Sn3Ge5S3Te5 (Pm)

The starting structure is that of GeTe (Pnma), with 3/8 of the Te replaced by S and 3/8 of the Ge replaced by Sn in one ordered arrangement.

Our DFT code relaxed the cell in r2SCAN+rVV10, with our DFT code's soft PAW datasets, plane waves to 500 eV, Gaussian smearing of 0.02 eV. A copy was also relaxed with rVV10 (our DFT code).

Computing times, on virtual CPUs of a shared AMD EPYC server
Method | k-points | One run
r2SCAN+rVV10 (our DFT code) | 3×6×2 | 79 s on 2 CPUs
r2SCAN+rVV10 (VASP) | 3×6×2 | not given
rVV10 (our DFT code) | 3×6×2 | 81 s on 1 CPU
SCAN (GPAW) | 3×6×2 | not given
HSE06 (VASP) | 2×3×1 | not given
One run is the wall time to compute the 16-atom cell from scratch, at fixed geometry with those k-points, plus any analysis of its bands, orbitals and charges, which differs between methods. Semilocal runs correct the energies, forces and stresses of HSE06 (VASP) for a coarse k-mesh, and a single run's time leaves them out.

The formation energy's elemental references include the S8 molecule.

The crystal is monoclinic (Pm). Its primitive cell in POSCAR format:
Sn3Ge5S3Te5
1.0
8.776 0 -0.6691
0 4.108 0
-0.8465 0 11.9582
S Ge Sn Te
3 5 3 5
Direct
0.1879 0.5 0.878
0.2868 0 0.1488
0.7158 0.5 0.851
0.1155 0.5 0.1357
0.3751 0 0.3509
0.6354 0.5 0.6515
0.8795 0 0.353
0.8881 0 0.8613
0.1361 0.5 0.6523
0.385 0 0.8983
0.5831 0.5 0.1058
0.5932 0.5 0.3555
0.8852 0 0.625
0.0987 0.5 0.3683
0.8224 0 0.1173
0.4125 0 0.6472

The polar vibrations of monochalcogenides of Ge, Sn or Pb are sensitive to the pseudopotential, the basis and, with a narrow gap or none, the k-mesh. Under one functional, two programs can differ on them by tens of cm⁻¹, and even on whether the cell is stable, so a difference between methods needn't come from the functional. At 0 K, rVV10 finds no imaginary vibration at the zone centre.

Formation energy (eV/atom): r2SCAN+rVV10 gives −0.189, rVV10 gives −0.262
Bulk modulus (GPa): rVV10 gives 28
Shear modulus (GPa): rVV10 gives 18